CsKCu2TiTe4 (Pma2)

This crystal was built from Cs2Ag2TiS4 (P42/mcm) by replacing S by Te, then replacing 50% of the Cs by K in an ordered pattern, then replacing Ag by Cu.

The geometry is from PBEsol (VASP, 500 eV cutoff) under symmetry constraints. Single-point runs followed with the hybrid HSE03 (VASP) and r2SCAN (GPAW). Values from the machine-learned potential SevenNet-0 follow a separate relaxation.

Computing times, on virtual CPUs of a shared Intel Xeon server
Method | k-points | One run
PBEsol (VASP) | 3×3×2 | not given
r2SCAN (GPAW) | 3×3×2 | 6.6 min on 8 CPUs
HSE03 (VASP) | 2×2×1 | not given
SevenNet-0 | n/a | under 1 s on 1 CPU
One run is the wall time to compute the 18-atom cell from scratch, at fixed geometry with those k-points, plus any analysis of its bands, orbitals and charges, which differs between methods.

Spin-orbit coupling is left out of the properties listed below, though the crystal holds Te.

{"space_group": "Pma2 (No. 28)", "abc_angstrom": [14.749, 6.054, 6.05], "angles": [90, 90, 90], "sites": [["Te", "4d", 0.0993, 0.2468, 0.2468], ["Te", "4d", 0.6001, 0.25, 0.75], ["Ti", "2b", 0, 0.5, 0.4979], ["Cu", "2a", 0, 0, 0.501], ["Cu", "2b", 0, 0.5, 0.9991], ["K", "2c", 0.25, 0.7391, 0.2572], ["Cs", "2c", 0.25, 0.2455, 0.7514]]}

Property | Method and value
Band gap (eV) | PBEsol gives 0.83, HSE03 gives 1.32, r2SCAN gives 1.07
Formation energy (eV/atom) | PBEsol gives −0.681, SevenNet-0 gives −0.733
Volume per atom (Å³) | PBEsol gives 30.01, SevenNet-0 gives 32.47
Bulk modulus (GPa) | SevenNet-0 gives 20
Harmonic-mean electron mass (m_e) | PBEsol gives 0.796, r2SCAN gives 0.802

In PBEsol the gap is indirect; the valence edge is mainly Te p and Cu d; the conduction edge is mainly Ti d. mBJ in the program VASP has no result, as it failed a test of convergence.

At 0 K, SevenNet-0 finds no imaginary vibration in a supercell of 72 atoms.